Computed properties of Sn2SiS4 (Cm)

This crystal was modelled from Sn2SiSe4 (Cm) by replacing Se by S.

Structure relaxed by HSE06 in the program VASP. Also run on that structure: mBJ (VASP) and TASK (GPAW). Relaxed separately: r2SCAN (VASP).

Computing times, on virtual CPUs of a shared Intel Xeon server
Method | k-points | One run
HSE06 (VASP) | 3×3×3 | not given
r2SCAN (VASP) | 5×5×5 | not given
mBJ (VASP) | 5×5×5 | not given
TASK (GPAW) | 5×5×5 | 5.4 min on 2 CPUs
PBE0 (PySCF) | 3×3×3 | not given
One run is the wall time to compute the 7-atom cell from scratch, at fixed geometry with those k-points, plus any analysis of its bands, orbitals and charges, which differs between methods. Semilocal runs correct the energies, forces and stresses of HSE06 (VASP) for a coarse k-mesh, and a single run's time leaves them out.

The formation energy's elemental references include the S8 molecule. TASK is a meta-GGA for band gaps, whose exchange depends strongly on the kinetic energy density, with LDA correlation. The HSE06 k-mesh is coarse, which can put its gap about 0.05 eV off.

Property | HSE06 | r2SCAN | mBJ | TASK
Band gap (eV) | 2.47 | 1.53 | 2.47 | 2.91
Formation energy (eV/atom) | −0.511 | −0.556 | n/a | n/a
Volume per atom (Å³) | 30.84 | 28.25 | n/a | n/a
Harmonic-mean electron mass (m_e) | 0.830 | n/a | 1.026 | 1.027
Harmonic-mean hole mass (m_e) | 0.69 | n/a | 0.73 | 0.75

In HSE06 the gap is indirect; the valence edge is mainly S p and Sn s. PBEsol in the program GPAW disagrees on the harmonic-mean hole mass, giving 0.27 m_e. The machine-learned potential PET-OMAD-S has no result, as it relaxes the crystal to another structure.

The crystal is monoclinic (Cm). Its primitive cell in extended XYZ format, in Å:
7
Lattice="5.1229 -3.9553 0.3316 5.1229 3.9553 0.3316 -2.8992 0 5.1388" pbc="T T T"
Si 2.44 0 2.671
S 3.325 0 0.718
S 3.687 0 4.447
S 1.401 1.815 2.791
S 1.401 -1.815 2.791
Sn 2.098 -1.986 5.261
Sn 2.098 1.986 5.261

Si has 4 S at 2.09 to 2.17 Å; Sn has 3 S at 2.57 to 2.67 Å.